Relaxed structures: YZrZn

In YZrZn, one Zr atom in 12 was replaced by Sc or Hf. All runs used one cell of 36 atoms, in which the atoms and the lattice relaxed.

YZrZn (Cmcm), relaxed in r2SCAN+SOC:
{"group": "Cmcm", "cell": {"a": 3.404, "b": 15.989, "c": 5.005}, "sites": [["Y", "4c", 0, 0.0842, 0.75], ["Zn", "4c", 0, 0.4284, 0.75], ["Zr", "4c", 0, 0.2237, 0.25]]}

YZrZn (Cmcm), relaxed in HSE06:
{"group": "Cmcm", "cell": {"a": 3.424, "b": 16.019, "c": 5.021}, "sites": [["Y", "4c", 0, 0.0856, 0.75], ["Zn", "4c", 0, 0.4287, 0.75], ["Zr", "4c", 0, 0.2243, 0.25]]}

Sc substituting for Zr in YZrZn (Cmcm), 1 in 12, relaxed in r2SCAN:
{"group": "Imm2", "cell": {"a": 10.028, "b": 10.276, "c": 15.902}, "sites": [["Sc", "2a", 0, 0, 0.1488], ["Y", "2a", 0, 0, 0.4574], ["Y", "2b", 0, 0.5, 0.9639], ["Y", "4c", 0.2484, 0.5, 0.7889], ["Y", "4d", 0, 0.1667, 0.9563], ["Y", "4d", 0, 0.3311, 0.4582], ["Y", "8e", 0.2498, 0.3329, 0.2927], ["Zn", "2a", 0, 0, 0.7966], ["Zn", "2b", 0, 0.5, 0.3039], ["Zn", "4c", 0.2491, 0.5, 0.4526], ["Zn", "4d", 0, 0.1636, 0.2989], ["Zn", "4d", 0, 0.3388, 0.8043], ["Zn", "8e", 0.2488, 0.3377, 0.947], ["Zr", "2b", 0, 0.5, 0.6466], ["Zr", "4c", 0.2448, 0, 0.6018], ["Zr", "4d", 0, 0.1759, 0.6521], ["Zr", "4d", 0, 0.3385, 0.1519], ["Zr", "8e", 0.2492, 0.1741, 0.0985]]}

Sc substituting for Zr in YZrZn (Cmcm), 1 in 12, relaxed in PBEsol:
{"group": "Imm2", "cell": {"a": 9.913, "b": 10.092, "c": 15.742}, "sites": [["Sc", "2a", 0, 0, 0.1485], ["Y", "2a", 0, 0, 0.4588], ["Y", "2b", 0, 0.5, 0.9639], ["Y", "4c", 0.2485, 0.5, 0.7875], ["Y", "4d", 0, 0.167, 0.9579], ["Y", "4d", 0, 0.3315, 0.459], ["Y", "8e", 0.2498, 0.3331, 0.2918], ["Zn", "2a", 0, 0, 0.7992], ["Zn", "2b", 0, 0.5, 0.3047], ["Zn", "4c", 0.2496, 0.5, 0.4512], ["Zn", "4d", 0, 0.1632, 0.3006], ["Zn", "4d", 0, 0.3381, 0.8048], ["Zn", "8e", 0.2491, 0.3378, 0.9458], ["Zr", "2b", 0, 0.5, 0.6463], ["Zr", "4c", 0.2461, 0, 0.6023], ["Zr", "4d", 0, 0.174, 0.6514], ["Zr", "4d", 0, 0.3377, 0.1512], ["Zr", "8e", 0.2498, 0.1743, 0.0991]]}

Sc substituting for Zr in YZrZn (Cmcm), 1 in 12, relaxed in HSE06:
{"group": "Imm2", "cell": {"a": 10.063, "b": 10.331, "c": 15.943}, "sites": [["Sc", "2a", 0, 0, 0.1485], ["Y", "2a", 0, 0, 0.4593], ["Y", "2b", 0, 0.5, 0.9645], ["Y", "4c", 0.2483, 0.5, 0.7879], ["Y", "4d", 0, 0.1673, 0.9582], ["Y", "4d", 0, 0.3315, 0.46], ["Y", "8e", 0.25, 0.333, 0.2906], ["Zn", "2a", 0, 0, 0.7987], ["Zn", "2b", 0, 0.5, 0.3041], ["Zn", "4c", 0.2499, 0.5, 0.4517], ["Zn", "4d", 0, 0.1645, 0.3], ["Zn", "4d", 0, 0.3369, 0.8042], ["Zn", "8e", 0.2489, 0.3367, 0.9465], ["Zr", "2b", 0, 0.5, 0.647], ["Zr", "4c", 0.246, 0, 0.6015], ["Zr", "4d", 0, 0.1734, 0.6513], ["Zr", "4d", 0, 0.3382, 0.1514], ["Zr", "8e", 0.2495, 0.1734, 0.0993]]}

Hf substituting for Zr in YZrZn (Cmcm), 1 in 12, relaxed in r2SCAN:
{"group": "Imm2", "cell": {"a": 10.008, "b": 10.226, "c": 15.949}, "sites": [["Hf", "2a", 0, 0, 0.3995], ["Y", "2a", 0, 0, 0.7136], ["Y", "2b", 0, 0.5, 0.2058], ["Y", "4c", 0.2487, 0, 0.5397], ["Y", "4d", 0, 0.1674, 0.2113], ["Y", "4d", 0, 0.3344, 0.7062], ["Y", "8e", 0.2492, 0.167, 0.0416], ["Zn", "2a", 0, 0, 0.0566], ["Zn", "2b", 0, 0.5, 0.5465], ["Zn", "4c", 0.2476, 0, 0.1972], ["Zn", "4d", 0, 0.1612, 0.5546], ["Zn", "4d", 0, 0.3323, 0.0514], ["Zn", "8e", 0.2489, 0.1655, 0.6972], ["Zr", "2b", 0, 0.5, 0.9014], ["Zr", "4c", 0.2434, 0.5, 0.3499], ["Zr", "4d", 0, 0.1605, 0.9008], ["Zr", "4d", 0, 0.3213, 0.402], ["Zr", "8e", 0.2475, 0.3341, 0.8487]]}

Hf substituting for Zr in YZrZn (Cmcm), 1 in 12, relaxed in PBEsol:
{"group": "Imm2", "cell": {"a": 9.898, "b": 10.047, "c": 15.786}, "sites": [["Hf", "2a", 0, 0, 0.1493], ["Y", "2a", 0, 0, 0.4633], ["Y", "2b", 0, 0.5, 0.9577], ["Y", "4c", 0.2491, 0, 0.2891], ["Y", "4d", 0, 0.1669, 0.962], ["Y", "4d", 0, 0.334, 0.458], ["Y", "8e", 0.2494, 0.1669, 0.7903], ["Zn", "2a", 0, 0, 0.8064], ["Zn", "2b", 0, 0.5, 0.2995], ["Zn", "4c", 0.2484, 0, 0.9461], ["Zn", "4d", 0, 0.1625, 0.3049], ["Zn", "4d", 0, 0.3324, 0.8029], ["Zn", "8e", 0.2494, 0.166, 0.4463], ["Zr", "2b", 0, 0.5, 0.6507], ["Zr", "4c", 0.2453, 0.5, 0.1003], ["Zr", "4d", 0, 0.1623, 0.6501], ["Zr", "4d", 0, 0.3244, 0.151], ["Zr", "8e", 0.2482, 0.3342, 0.5995]]}

Hf substituting for Zr in YZrZn (Cmcm), 1 in 12, relaxed in r2SCAN+SOC:
{"group": "Imm2", "cell": {"a": 10.007, "b": 10.221, "c": 15.954}, "sites": [["Hf", "2a", 0, 0, 0.3996], ["Y", "2a", 0, 0, 0.7138], ["Y", "2b", 0, 0.5, 0.2057], ["Y", "4c", 0.2486, 0, 0.5396], ["Y", "4d", 0, 0.1674, 0.2115], ["Y", "4d", 0, 0.3345, 0.7061], ["Y", "8e", 0.2491, 0.167, 0.0416], ["Zn", "2a", 0, 0, 0.0567], ["Zn", "2b", 0, 0.5, 0.5465], ["Zn", "4c", 0.2475, 0, 0.197], ["Zn", "4d", 0, 0.1611, 0.5547], ["Zn", "4d", 0, 0.3323, 0.0516], ["Zn", "8e", 0.2489, 0.1655, 0.6971], ["Zr", "2b", 0, 0.5, 0.9014], ["Zr", "4c", 0.2432, 0.5, 0.3499], ["Zr", "4d", 0, 0.1608, 0.9009], ["Zr", "4d", 0, 0.3214, 0.4021], ["Zr", "8e", 0.2475, 0.3343, 0.8487]]}

Hf substituting for Zr in YZrZn (Cmcm), 1 in 12, relaxed in HSE06:
{"group": "Imm2", "cell": {"a": 10.041, "b": 10.28, "c": 15.993}, "sites": [["Hf", "2a", 0, 0, 0.1491], ["Y", "2a", 0, 0, 0.4647], ["Y", "2b", 0, 0.5, 0.9576], ["Y", "4c", 0.2487, 0, 0.2882], ["Y", "4d", 0, 0.1671, 0.9626], ["Y", "4d", 0, 0.3341, 0.4582], ["Y", "8e", 0.2492, 0.1669, 0.79], ["Zn", "2a", 0, 0, 0.8067], ["Zn", "2b", 0, 0.5, 0.2983], ["Zn", "4c", 0.2477, 0, 0.9465], ["Zn", "4d", 0, 0.1624, 0.3052], ["Zn", "4d", 0, 0.3327, 0.8023], ["Zn", "8e", 0.2491, 0.1656, 0.4465], ["Zr", "2b", 0, 0.5, 0.6509], ["Zr", "4c", 0.2443, 0.5, 0.1001], ["Zr", "4d", 0, 0.1611, 0.6505], ["Zr", "4d", 0, 0.3227, 0.1515], ["Zr", "8e", 0.2477, 0.3338, 0.5991]]}
